Relaxed structures: YbPt2B

Films of YbPt2B with (11-20) faces were cut to different thicknesses. Each has the bulk's composition, and bare surfaces. The in-plane lattice was held at the bulk's, and all atoms relaxed.

YbPt2B (P6222), relaxed in r2SCAN:
{"group": "P6_222", "cell": {"a": 5.389, "c": 7.664}, "sites": [["B", "3d", 0, 0.5, "1/6"], ["Pt", "6i", 0.1479, 0.2957, 0], ["Yb", "3c", 0, 0.5, "2/3"]]}

YbPt2B (P6222), relaxed in PBEsol:
{"group": "P6_222", "cell": {"a": 5.355, "c": 7.608}, "sites": [["B", "3d", 0, 0.5, "1/6"], ["Pt", "6i", 0.1469, 0.2937, 0], ["Yb", "3c", 0, 0.5, "2/3"]]}

The (11-20) surface of YbPt2B (P6222), 3.6 Å film, relaxed in r2SCAN:
16
Lattice="7.6643 0 0 0 9.3331 0 0 0 15.6773" pbc="T T F"
Yb 5.11 0 6.525
Pt 5.597 3.348 6.547
Pt 4.622 5.985 6.547
Pt 3.021 3.863 7.243
B 1.277 4.667 7.225
Pt 7.198 5.47 7.243
Yb 0.3 2.333 7.839
B 4.479 2.333 7.839
Yb 2.255 7 7.839
B 5.74 7 7.839
Pt 3.021 0.804 8.435
Pt 7.198 8.529 8.435
B 1.277 0 8.452
Pt 5.597 1.319 9.13
Pt 4.622 8.015 9.13
Yb 5.11 4.667 9.152

The (11-20) surface of YbPt2B (P6222), 3.6 Å film, relaxed in PBEsol:
16
Lattice="7.6076 0 0 0 9.2746 0 0 0 15.6773" pbc="T T F"
Yb 5.072 0 6.537
Pt 5.596 3.368 6.56
Pt 4.547 5.907 6.56
Pt 2.999 3.779 7.274
B 1.268 4.637 7.263
Pt 7.145 5.495 7.274
Yb 0.303 2.319 7.839
B 4.508 2.319 7.839
Yb 2.233 6.956 7.839
B 5.635 6.956 7.839
B 1.268 0 8.414
Pt 2.999 0.858 8.403
Pt 7.145 8.417 8.403
Pt 5.596 1.27 9.117
Yb 5.072 4.637 9.141
Pt 4.547 8.005 9.117

The (11-20) surface of YbPt2B (P6222), 6.2 Å film, relaxed in r2SCAN:
28
Lattice="7.6643 0 0 0 9.3331 0 0 0 18.3546" pbc="T T F"
Yb 5.11 0 6.468
Pt 5.212 3.308 6.576
Pt 5.008 6.025 6.576
B 1.277 0 6.773
B 3.944 2.336 7.741
Pt 2.493 3.859 7.702
Pt 0.062 5.474 7.702
B 6.275 6.997 7.741
Yb 7.642 2.428 7.85
Yb 2.577 6.905 7.85
Pt 2.65 0.672 7.961
Pt 7.569 8.661 7.961
Pt 5.11 1.355 9.177
B 1.277 4.667 9.177
Yb 5.11 4.667 9.177
Pt 5.11 7.978 9.177
Pt 7.569 0.672 10.393
Pt 2.65 8.661 10.393
Yb 2.577 2.428 10.504
Yb 7.642 6.905 10.504
B 6.275 2.336 10.613
B 3.944 6.997 10.613
Pt 0.062 3.859 10.653
Pt 2.493 5.474 10.653
B 1.277 0 11.581
Pt 5.008 3.308 11.778
Pt 5.212 6.025 11.778
Yb 5.11 0 11.886

The (11-20) surface of YbPt2B (P6222), 6.2 Å film, relaxed in PBEsol:
28
Lattice="7.6076 0 0 0 9.2746 0 0 0 18.3546" pbc="T T F"
Yb 5.072 0 6.502
Pt 5.205 3.3 6.642
Pt 4.938 5.975 6.642
B 1.268 0 6.75
B 3.887 2.319 7.744
Pt 2.496 3.873 7.691
Pt 0.04 5.401 7.691
B 6.257 6.956 7.744
Yb 0.006 2.408 7.875
Yb 2.53 6.867 7.875
Pt 2.615 0.663 7.978
Pt 7.528 8.612 7.978
Pt 5.072 1.353 9.177
B 1.268 4.637 9.177
Yb 5.072 4.637 9.177
Pt 5.072 7.922 9.177
Pt 7.528 0.663 10.376
Pt 2.615 8.612 10.376
Yb 2.53 2.408 10.48
Yb 0.006 6.867 10.48
B 6.257 2.319 10.611
B 3.887 6.956 10.611
Pt 0.04 3.873 10.664
Pt 2.496 5.401 10.664
B 1.268 0 11.605
Pt 4.938 3.3 11.712
Pt 5.205 5.975 11.712
Yb 5.072 0 11.852

The (11-20) surface of YbPt2B (P6222), 8.9 Å film, relaxed in r2SCAN:
40
Lattice="7.6643 0 0 0 9.3331 0 0 0 21.0319" pbc="T T F"
Yb 5.11 0 6.417
Pt 5.263 3.321 6.585
Pt 4.956 6.012 6.585
B 1.277 0 6.84
B 3.993 2.349 7.749
Pt 2.549 3.886 7.716
Pt 0.006 5.447 7.716
B 6.226 6.984 7.749
Yb 0.052 2.418 7.817
Yb 2.503 6.915 7.817
Pt 2.743 0.663 7.922
Pt 7.476 8.67 7.922
Pt 5.22 1.371 9.147
Pt 4.999 7.963 9.147
B 1.277 4.667 9.155
Yb 5.11 4.667 9.157
Pt 0.05 0.698 10.317
Pt 2.505 8.635 10.317
Yb 2.611 2.333 10.516
B 6.45 2.333 10.516
B 3.769 7 10.516
Yb 7.608 7 10.516
Pt 0.05 3.968 10.715
Pt 2.505 5.365 10.715
B 1.277 0 11.877
Yb 5.11 0 11.875
Pt 5.22 3.296 11.884
Pt 4.999 6.037 11.884
Pt 2.743 4.003 13.11
Pt 7.476 5.33 13.11
Yb 0.052 2.249 13.215
Yb 2.503 7.084 13.215
Pt 2.549 0.78 13.316
B 3.993 2.318 13.283
B 6.226 7.015 13.283
Pt 0.006 8.553 13.316
B 1.277 4.667 14.192
Pt 5.263 1.346 14.447
Pt 4.956 7.987 14.447
Yb 5.11 4.667 14.615

The (11-20) surface of YbPt2B (P6222), 8.9 Å film, relaxed in PBEsol:
40
Lattice="7.6076 0 0 0 9.2746 0 0 0 21.0319" pbc="T T F"
Yb 5.072 0 6.439
Pt 5.274 3.321 6.682
Pt 4.87 5.953 6.682
B 1.268 0 6.837
Pt 2.568 3.917 7.707
Pt 7.575 5.358 7.707
B 3.933 2.339 7.764
Yb 0.101 2.392 7.848
Yb 2.435 6.883 7.848
B 6.21 6.936 7.764
Pt 2.717 0.647 7.957
Pt 7.426 8.627 7.957
Pt 5.198 1.362 9.122
B 1.268 4.637 9.146
Pt 4.945 7.912 9.122
Yb 5.072 4.637 9.215
Pt 0.058 0.698 10.323
Pt 2.478 8.577 10.323
Yb 2.602 2.319 10.516
B 6.391 2.319 10.516
B 3.753 6.956 10.516
Yb 7.542 6.956 10.516
Pt 0.058 3.939 10.709
Pt 2.478 5.335 10.709
Yb 5.072 0 11.817
B 1.268 0 11.886
Pt 5.198 3.275 11.91
Pt 4.945 5.999 11.91
Pt 2.717 3.99 13.075
Pt 7.426 5.284 13.075
Yb 0.101 2.246 13.184
Yb 2.435 7.029 13.184
Pt 2.568 0.72 13.325
B 3.933 2.298 13.268
B 6.21 6.976 13.268
Pt 7.575 8.554 13.325
B 1.268 4.637 14.195
Pt 5.274 1.316 14.35
Pt 4.87 7.959 14.35
Yb 5.072 4.637 14.593
